Crystal record: Hf2V2W3 (R-3m)

This crystal was modelled from Ti2V2W3 (R-3m) by replacing Ti by Hf.

The DFT code relaxed the cell in r2SCAN, with the DFT code's soft PAW datasets, plane waves to 500 eV, Gaussian smearing of 0.1 eV. A copy was also relaxed with the hybrid HSE06.

Computing times, on virtual CPUs of a shared AMD EPYC server
Method | k-points | One run
r2SCAN | 10×10×10 | 1.8 min on 1 CPU
r2SCAN+D3(BJ) | 10×10×10 | 2.2 min on 2 CPUs
HSE06 | 8×8×8 | 55 s on 8 CPUs
One run is the wall time to compute the 7-atom cell from scratch, at fixed geometry with those k-points, plus any analysis of its bands, orbitals and charges, which differs between methods.

The resistivity is only the part that phonons cause in a perfect, ordered crystal, by the Boltzmann equation with harmonic phonons and no thermal expansion. In tests, half of 74 compounds measured 1.1 to 2 times r2SCAN's value, or 1.2 to 2.1 times PBEsol's, in part from their defects. A quarter measured more, carbides often several times as much, and a few about a third less than was computed. Spin-orbit coupling is left out, and can matter with Hf or W: in tests with Ta, W, Re, Ir and Pt, leaving it out put the resistivity 4 to 36% low. With a mean free path under about 3 nm a real metal's resistivity begins to saturate. That is left out, and may be why PBEsol puts titanium's and vanadium's about 25% high. Vanadium's is 60% high in r2SCAN, which makes its coupling too strong. The mean over directions is the inverse of the mean conductivity, and is near a polycrystal's value. HSE06 tends to make a metal's bands too wide and its moments too large, so a GGA is often nearer to measurement.

The crystal is trigonal (R-3m). Its primitive cell in fractional coordinates:
a, b, c = 4.566, 4.566, 6.905 Å; α, β, γ = 109.31°, 90°, 60°
Hf 0.4213 0.1574 0.7361
Hf 0.5787 0.8426 0.2639
V 0.2827 0.4346 0.1519
V 0.7173 0.5654 0.8481
W 0 0 0
W 0.1466 0.7068 0.5602
W 0.8534 0.2932 0.4398

Formation energy (eV/atom): r2SCAN gives 0.084, HSE06 gives 0.118
Volume per atom (Å³): r2SCAN gives 16.46, HSE06 gives 16.49
Resistivity from phonons at 300 K (mean over directions), in μΩ cm: r2SCAN gives 38.4

It has no band gap in r2SCAN, and the states at the Fermi level are mainly V d and W d. It has none in HSE06 either.

At 0 K, r2SCAN finds no imaginary vibration in a supercell of 448 atoms. In r2SCAN it is unstable against its elements.